Computed properties of Na4Li2PSb (Amm2)

Na4Li2PSb was derived from Na4Ag2PSb (Amm2) by replacing Ag by Li.

Structure relaxed by r2SCAN in our DFT code. Also run on that structure: LDA (VASP). Relaxed separately: PBEsol (our DFT code) and the machine-learned potential PET-OMat-S.

Computing times, on virtual CPUs of a shared AMD EPYC server
Method | k-points | One run
r2SCAN (our DFT code) | 7×7×7 | 1.8 min on 1 CPU
PBEsol (our DFT code) | 7×7×7 | 62 s on 1 CPU
LDA (VASP) | 7×7×7 | not given
MS1 (VASP) | 7×7×7 | not given
r2SCAN+SOC (our DFT code) | 7×7×7 | 3.3 min on 2 CPUs
HSE06 (VASP) | 4×4×4 | not given
HSE12s (our DFT code) | 7×7×7 | 2.5 min on 8 CPUs
PET-OMat-S | n/a | under 1 s on 1 CPU
One run is the wall time to compute the 8-atom cell from scratch, at fixed geometry with those k-points, plus any analysis of its bands, orbitals and charges, which differs between methods.

Spin-orbit coupling is left out of the properties listed below, though the crystal holds Sb. The formation energy's elemental references include orthorhombic P.

Orthorhombic, Amm2 (No. 38), with a = 5.484 Å, b = 8.934 Å, c = 7.816 Å
Na 4d (0, 0.165, 0.014), 4e (1/2, 0.175, 0.280)
P 2b (1/2, 0, 0.921)
Li 4c (0.259, 0, 0.672)
Sb 2a (0, 0, 0.388)

Band gap (eV): r2SCAN gives 1.19, PBEsol gives 0.68, LDA gives 0.59
Formation energy (eV/atom): r2SCAN gives −0.531, PBEsol gives −0.408, PET-OMat-S gives −0.422
Volume per atom (Å³): r2SCAN gives 23.94, PBEsol gives 23.60, PET-OMat-S gives 24.33
Bulk modulus (GPa): PBEsol gives 23, PET-OMat-S gives 21
Harmonic-mean electron mass (m_e): r2SCAN gives 0.161, PBEsol gives 0.113, LDA gives 0.106
Harmonic-mean hole mass (m_e): r2SCAN gives 0.69, PBEsol gives 0.61, LDA gives 0.59
Shear modulus (GPa): PBEsol gives 14, PET-OMat-S gives 10
Debye temperature from elasticity (K): PBEsol gives 282, PET-OMat-S gives 241
Highest TO phonon at Γ (cm⁻¹): r2SCAN gives 554, PBEsol gives 543, PET-OMat-S gives 533

In r2SCAN the gap is indirect; the valence edge is mainly P p and Sb p.

At 0 K, r2SCAN finds no imaginary vibration at the zone centre, though PET-OMat-S finds it unstable, with imaginary vibration in a supercell of 64 atoms (down to 61i cm⁻¹).